Monoclinic Sc8P3I3 from first principles

The starting structure is that of Bi4Te3 (R-3m), with Te replaced by equal parts of P and I and Bi replaced by Sc in one ordered arrangement.

PBE: plane-wave DFT, gave the structure
SevenNet-0: machine-learned potential, relaxed for itself
r2SCAN: meta-GGA DFT, relaxed for itself

Computing times, on virtual CPUs of a shared Intel Xeon (Granite Rapids) server
Method | k-points | One run
PBE | 9×5×3 | 2.7 min on 2 CPUs
r2SCAN | 9×5×3 | 91 s on 8 CPUs
SevenNet-0 | n/a | under 1 s on 1 CPU
One run is the wall time to compute the 14-atom cell from scratch, at fixed geometry with those k-points, plus any analysis of its bands, orbitals and charges, which differs between methods.

The density of states is a broadened average over interpolated bands, and can be 20% or more from the value at the Fermi level itself. The formation energy's elemental references include the I2 molecule and orthorhombic P. The k-mesh alone can make changes of about 3% in the density of states, so its trend here is hardly resolved.

The crystal is monoclinic (C2/m). Its primitive cell in fractional coordinates:
a, b, c = 3.747, 7.073, 12.963 Å; α, β, γ = 101.46°, 98.31°, 90°
P 0.3822 0.7663 0.7644
P 0.5 0.5 0
P 0.6178 0.2337 0.2356
Sc 0.5679 0.8385 0.1358
Sc 0.9353 0.5991 0.8706
Sc 0.819 0.8319 0.638
Sc 0.7024 0.5289 0.4048
Sc 0.0647 0.4009 0.1294
Sc 0.4321 0.1615 0.8642
Sc 0.2976 0.4711 0.5952
Sc 0.181 0.1681 0.362
I 0 0 0
I 0.1486 0.7553 0.2973
I 0.8514 0.2447 0.7027

Formation energy (eV/atom): PBE gives −0.832, SevenNet-0 gives −0.917, r2SCAN gives −0.960
Volume per atom (Å³): PBE gives 23.79, SevenNet-0 gives 24.18, r2SCAN gives 23.76
Bulk modulus (GPa): PBE gives 48, SevenNet-0 gives 59
Density of states within 0.4 eV of E_F (states/eV per atom): PBE gives 0.82, r2SCAN gives 0.70

It has no band gap in PBE, and the states at the Fermi level are mainly Sc d.

At 0 K, PBE finds no imaginary vibration at the zone centre.